Fe5PtCoNi3 (P4mm)

This crystal was modelled from Fe5PtPdNi3 (P4mm; itself made from NiFe by substitution) by replacing Pd by Co.

VASP relaxed the cell in PBEsol, with PBE PAW potentials (Fe, Co, Ni, Pt), a 450 eV cutoff, Gaussian smearing of 0.1 eV. A copy was also relaxed with the machine-learned potential PET-OMat-S.

Computing times, on virtual CPUs of a shared Intel Xeon server
Method | k-points | One run
PBEsol (VASP) | 13×13×2 | 3.2 min on 8 CPUs
PET-OMat-S | n/a | under 1 s on 1 CPU
One run is the wall time to compute the 10-atom cell from scratch, at fixed geometry with those k-points, plus any analysis of its bands, orbitals and charges, which differs between methods.

The anisotropy is the energy with the spins across an axis, as a mean over such directions, less that with them along it. Here that axis is the crystal's main axis of symmetry. It is the spin-orbit part alone, with no dipolar or shape energy, for a perfectly ordered crystal at 0 K, from the magnetic force theorem on a finer k-mesh than the one listed (in the first method, 25×25×4). In tests on 17 metals, PBEsol gave the measured sign for 16, but came within a factor of two for only 10. The spins were started parallel, and another order may lie lower.

data_Fe5PtCoNi3
_symmetry_space_group_name_H-M 'P4mm'
_symmetry_Int_Tables_number 99
_cell_length_a 2.557
_cell_length_b 2.557
_cell_length_c 17.412
_cell_angle_alpha 90
_cell_angle_beta 90
_cell_angle_gamma 90
loop_
_atom_site_label
_atom_site_fract_x
_atom_site_fract_y
_atom_site_fract_z
Fe1 0 0 0.0132
Fe2 0 0 0.2037
Fe3 0 0 0.399
Fe4 0 0 0.5943
Fe5 0 0 0.7897
Ni1 0.5 0.5 0.3009
Ni2 0.5 0.5 0.4963
Ni3 0.5 0.5 0.6923
Co1 0.5 0.5 0.1093
Pt1 0.5 0.5 0.9013

At 0 K, PET-OMat-S finds it unstable against strain.

Property | Method and value
Formation energy (eV/atom) | PBEsol gives −0.030, PET-OMat-S gives −0.052
Spin moment per atom (μB) | PBEsol gives 1.69
Volume per atom (Å³) | PBEsol gives 11.38, PET-OMat-S gives 11.59
Magnetocrystalline anisotropy (positive for an easy axis), in meV/atom | PBEsol gives 0.323

It has no band gap in PBEsol. SCAN in the program VASP has no result, as it failed a test of convergence. The force field EAM has no result, as it relaxes the crystal to another structure.